Trigonal Hg2Zn3Se3Te2 from first principles

The starting structure is that of ZnSe (F-43m), with 2/5 of the Se replaced by Te and 2/5 of the Zn replaced by Hg in one ordered arrangement.

Method
Our DFT code relaxed the cell in r2SCAN, with our DFT code's soft PAW datasets, plane waves to 500 eV, Gaussian smearing of 0.02 eV. That geometry also served for the hybrid HSE12 (our DFT code). A copy was also relaxed with PBEsol (our DFT code) and the machine-learned potential MACE-MPA-0.

Computing times, on virtual CPUs of a shared Intel Xeon server
Method | k-points | One run
r2SCAN (our DFT code) | 7×7×7 | 2.5 min on 2 CPUs
r2SCAN (VASP) | 7×7×7 | not given
PBEsol (our DFT code) | 7×7×7 | 3.7 min on 1 CPU
r2SCAN+rVV10 (our DFT code) | 7×7×7 | 3.3 min on 2 CPUs
HSE12 (our DFT code) | 4×4×4 | 1.9 min on 4 CPUs
MACE-MPA-0 | n/a | under 1 s on 1 CPU
One run is the wall time to compute the 10-atom cell from scratch, at fixed geometry with those k-points, plus any analysis of its bands, orbitals and charges, which differs between methods.

Spin-orbit coupling is left out of the properties listed below, though the crystal holds Hg and Te. HSE12 is a refit of the screened hybrid HSE06, with more exact exchange.

Properties
Band gap (eV): r2SCAN gives 0.00, HSE12 gives 0.39, PBEsol gives 0.00
Formation energy (eV/atom): r2SCAN gives −0.474, PBEsol gives −0.356, MACE-MPA-0 gives −0.408
Volume per atom (Å³): r2SCAN gives 27.66, PBEsol gives 27.05, MACE-MPA-0 gives 28.96
Bulk modulus (GPa): PBEsol gives 52, MACE-MPA-0 gives 43
Shear modulus (GPa): PBEsol gives 19, MACE-MPA-0 gives 16
Debye temperature from elasticity (K): PBEsol gives 187, MACE-MPA-0 gives 176

It has no band gap in r2SCAN.

Stability
At 0 K, PBEsol finds no imaginary vibration at the zone centre.

Structure
The crystal is trigonal (R3m). Its primitive cell in extended XYZ format, in Å:
10
Lattice="2.1313 3.6915 0 -2.1313 3.6915 0 0 -2.461 17.5796" pbc="T T T"
Zn 0 2.461 13.951
Zn 0 0 10.386
Zn 0 2.461 3.59
Se 0 4.922 9.697
Se 0 2.461 6.036
Se 0 0 2.914
Te 0 2.461 16.579
Te 0 0 13.037
Hg 0 0 0.279
Hg 0 4.922 7.034